Relaxed structures: CaAlSi

In CaAlSi, one Si atom in 20 (site 3 of 3) was replaced by Ge, As or Sn. All runs used one cell of 60 atoms, in which the atoms and the lattice relaxed.

CaAlSi (P-6m2), relaxed in r2SCAN:
{"group": "P-6m2", "cell": {"a": 4.189, "c": 21.937}, "sites": [["Al", "1f", "2/3", "1/3", 0.5], ["Al", "2h", "1/3", "2/3", 0.087], ["Al", "2i", "2/3", "1/3", 0.3077], ["Ca", "1a", 0, 0, 0], ["Ca", "2g", 0, 0, 0.1986], ["Ca", "2g", 0, 0, 0.4008], ["Si", "1d", "1/3", "2/3", 0.5], ["Si", "2h", "1/3", "2/3", 0.2934], ["Si", "2i", "2/3", "1/3", 0.107]]}

CaAlSi (P-6m2), relaxed in PBEsol:
{"group": "P-6m2", "cell": {"a": 4.183, "c": 21.286}, "sites": [["Al", "1d", "1/3", "2/3", 0.5], ["Al", "2h", "1/3", "2/3", 0.3085], ["Al", "2i", "2/3", "1/3", 0.0853], ["Ca", "1a", 0, 0, 0], ["Ca", "2g", 0, 0, 0.1982], ["Ca", "2g", 0, 0, 0.401], ["Si", "1f", "2/3", "1/3", 0.5], ["Si", "2h", "1/3", "2/3", 0.1068], ["Si", "2i", "2/3", "1/3", 0.2927]]}

CaAlSi (P-6m2), relaxed in HISS:
{"group": "P-6m2", "cell": {"a": 4.179, "c": 21.968}, "sites": [["Al", "1d", "1/3", "2/3", 0.5], ["Al", "2h", "1/3", "2/3", 0.308], ["Al", "2i", "2/3", "1/3", 0.0833], ["Ca", "1a", 0, 0, 0], ["Ca", "2g", 0, 0, 0.1973], ["Ca", "2g", 0, 0, 0.4005], ["Si", "1f", "2/3", "1/3", 0.5], ["Si", "2h", "1/3", "2/3", 0.1064], ["Si", "2i", "2/3", "1/3", 0.2929]]}

CaAlSi (P-6m2), relaxed in HSE06:
{"group": "P-6m2", "cell": {"a": 4.19, "c": 21.876}, "sites": [["Al", "1d", "1/3", "2/3", 0.5], ["Al", "2h", "1/3", "2/3", 0.3085], ["Al", "2i", "2/3", "1/3", 0.0844], ["Ca", "1a", 0, 0, 0], ["Ca", "2g", 0, 0, 0.1978], ["Ca", "2g", 0, 0, 0.4007], ["Si", "1f", "2/3", "1/3", 0.5], ["Si", "2h", "1/3", "2/3", 0.1067], ["Si", "2i", "2/3", "1/3", 0.2926]]}

Ge substituting for Si (site 3 of 3) in CaAlSi (P-6m2), 1 in 20, relaxed in r2SCAN:
{"group": "P3m1", "cell": {"a": 8.382, "c": 21.937}, "sites": [["Al", "1a", 0, 0, 0.0869], ["Al", "1a", 0, 0, 0.913], ["Al", "1b", "1/3", "2/3", 0.3071], ["Al", "1b", "1/3", "2/3", 0.5018], ["Al", "1b", "1/3", "2/3", 0.6918], ["Al", "3d", 0.3332, 0.1666, 0.4994], ["Al", "3d", 0.3335, 0.1667, 0.6925], ["Al", "3d", 0.3352, 0.1676, 0.3091], ["Al", "3d", 0.5, 0, 0.9131], ["Al", "3d", 0.5, 0.0001, 0.0866], ["Ca", "1c", "2/3", "1/3", 0.1985], ["Ca", "1c", "2/3", "1/3", 0.4014], ["Ca", "1c", "2/3", "1/3", 0.5992], ["Ca", "1c", "2/3", "1/3", 0.8014], ["Ca", "1c", "2/3", "1/3", 0.9999], ["Ca", "3d", 0.1661, 0.3322, 0.5993], ["Ca", "3d", 0.1665, 0.3331, 0.9999], ["Ca", "3d", 0.1667, 0.3334, 0.8014], ["Ca", "3d", 0.1671, 0.3343, 0.1982], ["Ca", "3d", 0.1677, 0.3353, 0.4011], ["Ge", "1a", 0, 0, 0.2906], ["Si", "1a", 0, 0, 0.5003], ["Si", "1a", 0, 0, 0.7066], ["Si", "1b", "1/3", "2/3", 0.1066], ["Si", "1b", "1/3", "2/3", 0.8931], ["Si", "3d", 0.0001, 0.5, 0.5003], ["Si", "3d", 0.0001, 0.5, 0.7067], ["Si", "3d", 0.3334, 0.1667, 0.893], ["Si", "3d", 0.3334, 0.1667, 0.1068], ["Si", "3d", 0.5001, 0.0002, 0.293]]}

Ge substituting for Si (site 3 of 3) in CaAlSi (P-6m2), 1 in 20, relaxed in PBEsol:
{"group": "P3m1", "cell": {"a": 8.371, "c": 21.287}, "sites": [["Al", "1a", 0, 0, 0.0854], ["Al", "1a", 0, 0, 0.9144], ["Al", "1b", "1/3", "2/3", 0.3075], ["Al", "1b", "1/3", "2/3", 0.503], ["Al", "1b", "1/3", "2/3", 0.6904], ["Al", "3d", 0, 0.5, 0.9148], ["Al", "3d", 0.3332, 0.1666, 0.4988], ["Al", "3d", 0.3336, 0.1668, 0.692], ["Al", "3d", 0.335, 0.1675, 0.3104], ["Al", "3d", 0.5001, 0.0001, 0.0848], ["Ca", "1c", "2/3", "1/3", 0.1982], ["Ca", "1c", "2/3", "1/3", 0.4016], ["Ca", "1c", "2/3", "1/3", 0.5989], ["Ca", "1c", "2/3", "1/3", 0.8018], ["Ca", "1c", "2/3", "1/3", 0.9999], ["Ca", "3d", 0.1656, 0.3311, 0.5992], ["Ca", "3d", 0.1664, 0.3328, 0.9998], ["Ca", "3d", 0.1668, 0.3337, 0.8018], ["Ca", "3d", 0.1673, 0.3346, 0.1978], ["Ca", "3d", 0.1683, 0.3367, 0.4014], ["Ge", "1a", 0, 0, 0.2896], ["Si", "1a", 0, 0, 0.5004], ["Si", "1a", 0, 0, 0.7073], ["Si", "1b", "1/3", "2/3", 0.1062], ["Si", "1b", "1/3", "2/3", 0.8933], ["Si", "3d", 0.0001, 0.5, 0.5004], ["Si", "3d", 0.0002, 0.5001, 0.7074], ["Si", "3d", 0.3334, 0.1667, 0.8932], ["Si", "3d", 0.3335, 0.1667, 0.1066], ["Si", "3d", 0.5001, 0.0003, 0.2923]]}

Ge substituting for Si (site 3 of 3) in CaAlSi (P-6m2), 1 in 20, relaxed in HISS:
{"group": "P3m1", "cell": {"a": 8.362, "c": 21.966}, "sites": [["Al", "1a", 0, 0, 0.0834], ["Al", "1a", 0, 0, 0.9165], ["Al", "1b", "1/3", "2/3", 0.3065], ["Al", "1b", "1/3", "2/3", 0.5045], ["Al", "1b", "1/3", "2/3", 0.6903], ["Al", "3d", 0.3332, 0.1666, 0.4982], ["Al", "3d", 0.3337, 0.1668, 0.6925], ["Al", "3d", 0.335, 0.1675, 0.3098], ["Al", "3d", 0.5, 0, 0.9169], ["Al", "3d", 0.5, 0.0001, 0.0828], ["Ca", "1c", "2/3", "1/3", 0.1973], ["Ca", "1c", "2/3", "1/3", 0.4009], ["Ca", "1c", "2/3", "1/3", 0.5993], ["Ca", "1c", "2/3", "1/3", 0.8028], ["Ca", "1c", "2/3", "1/3", 0.9999], ["Ca", "3d", 0.1652, 0.3305, 0.5996], ["Ca", "3d", 0.1664, 0.3328, 0.9999], ["Ca", "3d", 0.1668, 0.3337, 0.8028], ["Ca", "3d", 0.1671, 0.3342, 0.1969], ["Ca", "3d", 0.1684, 0.3368, 0.4008], ["Ge", "1a", 0, 0, 0.2901], ["Si", "1a", 0, 0, 0.5006], ["Si", "1a", 0, 0, 0.7069], ["Si", "1b", "1/3", "2/3", 0.1059], ["Si", "1b", "1/3", "2/3", 0.8938], ["Si", "3d", 0.0001, 0.5001, 0.5002], ["Si", "3d", 0.0003, 0.5001, 0.7074], ["Si", "3d", 0.3334, 0.1667, 0.8938], ["Si", "3d", 0.3335, 0.1668, 0.1062], ["Si", "3d", 0.5001, 0.0003, 0.2927]]}

Ge substituting for Si (site 3 of 3) in CaAlSi (P-6m2), 1 in 20, relaxed in HSE06:
{"group": "P3m1", "cell": {"a": 8.385, "c": 21.874}, "sites": [["Al", "1a", 0, 0, 0.0846], ["Al", "1a", 0, 0, 0.9155], ["Al", "1b", "1/3", "2/3", 0.3069], ["Al", "1b", "1/3", "2/3", 0.5043], ["Al", "1b", "1/3", "2/3", 0.6899], ["Al", "3d", 0.3332, 0.1666, 0.4981], ["Al", "3d", 0.3337, 0.1668, 0.692], ["Al", "3d", 0.3352, 0.1676, 0.3104], ["Al", "3d", 0.5, 0, 0.9158], ["Al", "3d", 0.5, 0.0001, 0.0839], ["Ca", "1c", "2/3", "1/3", 0.1979], ["Ca", "1c", "2/3", "1/3", 0.4012], ["Ca", "1c", "2/3", "1/3", 0.5991], ["Ca", "1c", "2/3", "1/3", 0.8022], ["Ca", "1c", "2/3", "1/3", 0.9999], ["Ca", "3d", 0.1653, 0.3305, 0.5994], ["Ca", "3d", 0.1664, 0.3328, 0.9999], ["Ca", "3d", 0.1669, 0.3337, 0.8022], ["Ca", "3d", 0.1672, 0.3344, 0.1975], ["Ca", "3d", 0.1685, 0.337, 0.401], ["Ge", "1a", 0, 0, 0.2896], ["Si", "1a", 0, 0, 0.5007], ["Si", "1a", 0, 0, 0.7073], ["Si", "1b", "1/3", "2/3", 0.1062], ["Si", "1b", "1/3", "2/3", 0.8934], ["Si", "3d", 0.0001, 0.5, 0.5003], ["Si", "3d", 0.0003, 0.5001, 0.7077], ["Si", "3d", 0.3334, 0.1667, 0.8934], ["Si", "3d", 0.3335, 0.1668, 0.1065], ["Si", "3d", 0.5002, 0.0003, 0.2923]]}

As substituting for Si (site 3 of 3) in CaAlSi (P-6m2), 1 in 20, relaxed in r2SCAN:
{"group": "P3m1", "cell": {"a": 8.376, "c": 21.931}, "sites": [["Al", "1a", 0, 0, 0.0853], ["Al", "1a", 0, 0, 0.9134], ["Al", "1b", "1/3", "2/3", 0.3078], ["Al", "1b", "1/3", "2/3", 0.5056], ["Al", "1b", "1/3", "2/3", 0.6895], ["Al", "3d", 0.3325, 0.1663, 0.4945], ["Al", "3d", 0.3338, 0.1669, 0.6926], ["Al", "3d", 0.3398, 0.1699, 0.3148], ["Al", "3d", 0.5002, 0.0004, 0.0868], ["Al", "3d", 0.5002, 0.0004, 0.9128], ["As", "1a", 0, 0, 0.2883], ["Ca", "1c", "2/3", "1/3", 0.0002], ["Ca", "1c", "2/3", "1/3", 0.1993], ["Ca", "1c", "2/3", "1/3", 0.4024], ["Ca", "1c", "2/3", "1/3", 0.5981], ["Ca", "1c", "2/3", "1/3", 0.8011], ["Ca", "3d", 0.1644, 0.3287, 0.5988], ["Ca", "3d", 0.1668, 0.3336, 0.8012], ["Ca", "3d", 0.1674, 0.3347, 0.9998], ["Ca", "3d", 0.1677, 0.3353, 0.1981], ["Ca", "3d", 0.1704, 0.3408, 0.4016], ["Si", "1a", 0, 0, 0.5025], ["Si", "1a", 0, 0, 0.7067], ["Si", "1b", "1/3", "2/3", 0.1059], ["Si", "1b", "1/3", "2/3", 0.8935], ["Si", "3d", 0.0004, 0.5002, 0.29], ["Si", "3d", 0.0005, 0.5002, 0.7072], ["Si", "3d", 0.3326, 0.1663, 0.1071], ["Si", "3d", 0.3331, 0.1666, 0.8932], ["Si", "3d", 0.5001, 0.0001, 0.5018]]}

As substituting for Si (site 3 of 3) in CaAlSi (P-6m2), 1 in 20, relaxed in PBEsol:
{"group": "P3m1", "cell": {"a": 8.369, "c": 21.241}, "sites": [["Al", "1a", 0, 0, 0.0841], ["Al", "1a", 0, 0, 0.9154], ["Al", "1b", "1/3", "2/3", 0.3061], ["Al", "1b", "1/3", "2/3", 0.5074], ["Al", "1b", "1/3", "2/3", 0.6866], ["Al", "3d", 0.3322, 0.1661, 0.4908], ["Al", "3d", 0.3342, 0.1671, 0.6924], ["Al", "3d", 0.3392, 0.1696, 0.3164], ["Al", "3d", 0.5001, 0.0003, 0.0859], ["Al", "3d", 0.5003, 0.0006, 0.9145], ["As", "1a", 0, 0, 0.2898], ["Ca", "1c", "2/3", "1/3", 0.0006], ["Ca", "1c", "2/3", "1/3", 0.1994], ["Ca", "1c", "2/3", "1/3", 0.4021], ["Ca", "1c", "2/3", "1/3", 0.5971], ["Ca", "1c", "2/3", "1/3", 0.8017], ["Ca", "3d", 0.1629, 0.3258, 0.598], ["Ca", "3d", 0.167, 0.3341, 0.1982], ["Ca", "3d", 0.1671, 0.3343, 0.8016], ["Ca", "3d", 0.1675, 0.335, 0.0002], ["Ca", "3d", 0.1725, 0.3449, 0.4013], ["Si", "1a", 0, 0, 0.5023], ["Si", "1a", 0, 0, 0.7072], ["Si", "1b", "1/3", "2/3", 0.1065], ["Si", "1b", "1/3", "2/3", 0.894], ["Si", "3d", 0.0009, 0.5005, 0.7077], ["Si", "3d", 0.3325, 0.1663, 0.1073], ["Si", "3d", 0.333, 0.1665, 0.8936], ["Si", "3d", 0.5002, 0.0003, 0.2903], ["Si", "3d", 0.5002, 0.0005, 0.5018]]}

As substituting for Si (site 3 of 3) in CaAlSi (P-6m2), 1 in 20, relaxed in HISS:
{"group": "P3m1", "cell": {"a": 8.354, "c": 21.963}, "sites": [["Al", "1a", 0, 0, 0.0822], ["Al", "1a", 0, 0, 0.9165], ["Al", "1b", "1/3", "2/3", 0.3075], ["Al", "1b", "1/3", "2/3", 0.5138], ["Al", "1b", "1/3", "2/3", 0.6849], ["Al", "3d", 0.3323, 0.1661, 0.49], ["Al", "3d", 0.3343, 0.1672, 0.6927], ["Al", "3d", 0.338, 0.169, 0.317], ["Al", "3d", 0.5002, 0.0005, 0.0834], ["Al", "3d", 0.5003, 0.0005, 0.9163], ["As", "1a", 0, 0, 0.2877], ["Ca", "1c", "2/3", "1/3", 0.0004], ["Ca", "1c", "2/3", "1/3", 0.1986], ["Ca", "1c", "2/3", "1/3", 0.4013], ["Ca", "1c", "2/3", "1/3", 0.5975], ["Ca", "1c", "2/3", "1/3", 0.802], ["Ca", "3d", 0.1614, 0.3228, 0.5987], ["Ca", "3d", 0.1672, 0.3344, 0], ["Ca", "3d", 0.1673, 0.3346, 0.8022], ["Ca", "3d", 0.168, 0.3361, 0.1972], ["Ca", "3d", 0.1746, 0.3492, 0.4019], ["Si", "1a", 0, 0, 0.5028], ["Si", "1a", 0, 0, 0.7073], ["Si", "1b", "1/3", "2/3", 0.1054], ["Si", "1b", "1/3", "2/3", 0.8944], ["Si", "3d", 0.0013, 0.5006, 0.7081], ["Si", "3d", 0.3327, 0.1663, 0.1065], ["Si", "3d", 0.3331, 0.1665, 0.8941], ["Si", "3d", 0.5002, 0.0004, 0.5017], ["Si", "3d", 0.5002, 0.0005, 0.2895]]}

As substituting for Si (site 3 of 3) in CaAlSi (P-6m2), 1 in 20, relaxed in HSE06:
{"group": "P3m1", "cell": {"a": 8.379, "c": 21.862}, "sites": [["Al", "1a", 0, 0, 0.083], ["Al", "1a", 0, 0, 0.9158], ["Al", "1b", "1/3", "2/3", 0.3075], ["Al", "1b", "1/3", "2/3", 0.5127], ["Al", "1b", "1/3", "2/3", 0.6849], ["Al", "3d", 0.3323, 0.1661, 0.4904], ["Al", "3d", 0.3344, 0.1672, 0.6924], ["Al", "3d", 0.3385, 0.1693, 0.317], ["Al", "3d", 0.5002, 0.0004, 0.0843], ["Al", "3d", 0.5003, 0.0005, 0.9153], ["As", "1a", 0, 0, 0.2881], ["Ca", "1c", "2/3", "1/3", 0.0004], ["Ca", "1c", "2/3", "1/3", 0.1989], ["Ca", "1c", "2/3", "1/3", 0.4017], ["Ca", "1c", "2/3", "1/3", 0.5974], ["Ca", "1c", "2/3", "1/3", 0.8016], ["Ca", "3d", 0.1617, 0.3233, 0.5986], ["Ca", "3d", 0.1673, 0.3345, 0.8018], ["Ca", "3d", 0.1673, 0.3346, 0.9999], ["Ca", "3d", 0.1678, 0.3357, 0.1976], ["Ca", "3d", 0.1741, 0.3481, 0.4018], ["Si", "1a", 0, 0, 0.5029], ["Si", "1a", 0, 0, 0.7073], ["Si", "1b", "1/3", "2/3", 0.1058], ["Si", "1b", "1/3", "2/3", 0.8941], ["Si", "3d", 0.0013, 0.5006, 0.7083], ["Si", "3d", 0.3326, 0.1663, 0.1069], ["Si", "3d", 0.3331, 0.1665, 0.8937], ["Si", "3d", 0.5002, 0.0004, 0.5018], ["Si", "3d", 0.5002, 0.0005, 0.2895]]}

Sn substituting for Si (site 3 of 3) in CaAlSi (P-6m2), 1 in 20, relaxed in r2SCAN:
{"group": "P3m1", "cell": {"a": 8.411, "c": 21.944}, "sites": [["Al", "1a", 0, 0, 0.0877], ["Al", "1a", 0, 0, 0.9122], ["Al", "1b", "1/3", "2/3", 0.3072], ["Al", "1b", "1/3", "2/3", 0.5028], ["Al", "1b", "1/3", "2/3", 0.6919], ["Al", "3d", 0.0003, 0.5002, 0.9133], ["Al", "3d", 0.3327, 0.1664, 0.5005], ["Al", "3d", 0.3334, 0.1667, 0.6926], ["Al", "3d", 0.3484, 0.1742, 0.3122], ["Al", "3d", 0.5003, 0.0006, 0.0846], ["Ca", "1c", "2/3", "1/3", 0.1977], ["Ca", "1c", "2/3", "1/3", 0.4052], ["Ca", "1c", "2/3", "1/3", 0.5998], ["Ca", "1c", "2/3", "1/3", 0.8014], ["Ca", "1c", "2/3", "1/3", 0.9989], ["Ca", "3d", 0.1654, 0.3308, 0.9992], ["Ca", "3d", 0.1661, 0.3322, 0.5999], ["Ca", "3d", 0.1668, 0.3336, 0.8014], ["Ca", "3d", 0.1686, 0.3372, 0.4017], ["Ca", "3d", 0.1704, 0.3408, 0.1965], ["Si", "1a", 0, 0, 0.5005], ["Si", "1a", 0, 0, 0.7069], ["Si", "1b", "1/3", "2/3", 0.1043], ["Si", "1b", "1/3", "2/3", 0.8929], ["Si", "3d", 0.0001, 0.5, 0.5012], ["Si", "3d", 0.0001, 0.5, 0.707], ["Si", "3d", 0.0008, 0.5004, 0.2918], ["Si", "3d", 0.3336, 0.1668, 0.8929], ["Si", "3d", 0.334, 0.167, 0.1055], ["Sn", "1a", 0, 0, 0.2896]]}

Sn substituting for Si (site 3 of 3) in CaAlSi (P-6m2), 1 in 20, relaxed in PBEsol:
{"group": "P3m1", "cell": {"a": 8.399, "c": 21.3}, "sites": [["Al", "1a", 0, 0, 0.0868], ["Al", "1a", 0, 0, 0.9129], ["Al", "1b", "1/3", "2/3", 0.3083], ["Al", "1b", "1/3", "2/3", 0.5041], ["Al", "1b", "1/3", "2/3", 0.6908], ["Al", "3d", 0.0005, 0.5003, 0.9147], ["Al", "3d", 0.3327, 0.1664, 0.5011], ["Al", "3d", 0.3335, 0.1668, 0.6921], ["Al", "3d", 0.348, 0.174, 0.3133], ["Al", "3d", 0.5004, 0.0008, 0.0826], ["Ca", "1c", "2/3", "1/3", 0.1974], ["Ca", "1c", "2/3", "1/3", 0.4056], ["Ca", "1c", "2/3", "1/3", 0.5998], ["Ca", "1c", "2/3", "1/3", 0.8018], ["Ca", "1c", "2/3", "1/3", 0.9985], ["Ca", "3d", 0.1649, 0.3299, 0.9991], ["Ca", "3d", 0.1658, 0.3315, 0.5999], ["Ca", "3d", 0.1669, 0.3339, 0.8017], ["Ca", "3d", 0.1688, 0.3377, 0.4022], ["Ca", "3d", 0.1712, 0.3424, 0.1959], ["Si", "1a", 0, 0, 0.5005], ["Si", "1a", 0, 0, 0.7075], ["Si", "1b", "1/3", "2/3", 0.1034], ["Si", "1b", "1/3", "2/3", 0.8928], ["Si", "3d", 0.0001, 0.5, 0.5012], ["Si", "3d", 0.0002, 0.5001, 0.7075], ["Si", "3d", 0.001, 0.5005, 0.2911], ["Si", "3d", 0.3338, 0.1669, 0.8928], ["Si", "3d", 0.3343, 0.1671, 0.1054], ["Sn", "1a", 0, 0, 0.2882]]}

Sn substituting for Si (site 3 of 3) in CaAlSi (P-6m2), 1 in 20, relaxed in HISS:
{"group": "P3m1", "cell": {"a": 8.391, "c": 21.981}, "sites": [["Al", "1a", 0, 0, 0.0839], ["Al", "1a", 0, 0, 0.9158], ["Al", "1b", "1/3", "2/3", 0.3066], ["Al", "1b", "1/3", "2/3", 0.5053], ["Al", "1b", "1/3", "2/3", 0.6904], ["Al", "3d", 0.0004, 0.5002, 0.917], ["Al", "3d", 0.3328, 0.1664, 0.4996], ["Al", "3d", 0.3336, 0.1668, 0.6926], ["Al", "3d", 0.3479, 0.1739, 0.3125], ["Al", "3d", 0.5003, 0.0006, 0.081], ["Ca", "1c", "2/3", "1/3", 0.1966], ["Ca", "1c", "2/3", "1/3", 0.4048], ["Ca", "1c", "2/3", "1/3", 0.5999], ["Ca", "1c", "2/3", "1/3", 0.8028], ["Ca", "1c", "2/3", "1/3", 0.9988], ["Ca", "3d", 0.1653, 0.3307, 0.6002], ["Ca", "3d", 0.1654, 0.3308, 0.9993], ["Ca", "3d", 0.167, 0.334, 0.8028], ["Ca", "3d", 0.169, 0.338, 0.4013], ["Ca", "3d", 0.1702, 0.3404, 0.1951], ["Si", "1a", 0, 0, 0.501], ["Si", "1a", 0, 0, 0.7072], ["Si", "1b", "1/3", "2/3", 0.1036], ["Si", "1b", "1/3", "2/3", 0.8936], ["Si", "3d", 0.0001, 0.5, 0.5011], ["Si", "3d", 0.0003, 0.5001, 0.7077], ["Si", "3d", 0.0005, 0.5003, 0.2916], ["Si", "3d", 0.3336, 0.1668, 0.8935], ["Si", "3d", 0.3342, 0.1671, 0.105], ["Sn", "1a", 0, 0, 0.289]]}

Sn substituting for Si (site 3 of 3) in CaAlSi (P-6m2), 1 in 20, relaxed in HSE06:
{"group": "P3m1", "cell": {"a": 8.413, "c": 21.89}, "sites": [["Al", "1a", 0, 0, 0.0859], ["Al", "1a", 0, 0, 0.9144], ["Al", "1b", "1/3", "2/3", 0.3077], ["Al", "1b", "1/3", "2/3", 0.5039], ["Al", "1b", "1/3", "2/3", 0.6905], ["Al", "3d", 0.0005, 0.5002, 0.916], ["Al", "3d", 0.3327, 0.1664, 0.5004], ["Al", "3d", 0.3335, 0.1668, 0.6919], ["Al", "3d", 0.348, 0.174, 0.3128], ["Al", "3d", 0.5003, 0.0007, 0.0819], ["Ca", "1c", "2/3", "1/3", 0.1971], ["Ca", "1c", "2/3", "1/3", 0.4051], ["Ca", "1c", "2/3", "1/3", 0.5999], ["Ca", "1c", "2/3", "1/3", 0.8023], ["Ca", "1c", "2/3", "1/3", 0.9988], ["Ca", "3d", 0.165, 0.33, 0.9993], ["Ca", "3d", 0.1658, 0.3316, 0.6001], ["Ca", "3d", 0.1669, 0.3339, 0.8023], ["Ca", "3d", 0.1687, 0.3373, 0.4015], ["Ca", "3d", 0.1708, 0.3416, 0.1956], ["Si", "1a", 0, 0, 0.5008], ["Si", "1a", 0, 0, 0.7076], ["Si", "1b", "1/3", "2/3", 0.1037], ["Si", "1b", "1/3", "2/3", 0.8932], ["Si", "3d", 0.0001, 0.5, 0.5012], ["Si", "3d", 0.0002, 0.5001, 0.7078], ["Si", "3d", 0.0006, 0.5003, 0.2912], ["Si", "3d", 0.3338, 0.1669, 0.8932], ["Si", "3d", 0.3343, 0.1671, 0.1052], ["Sn", "1a", 0, 0, 0.2883]]}
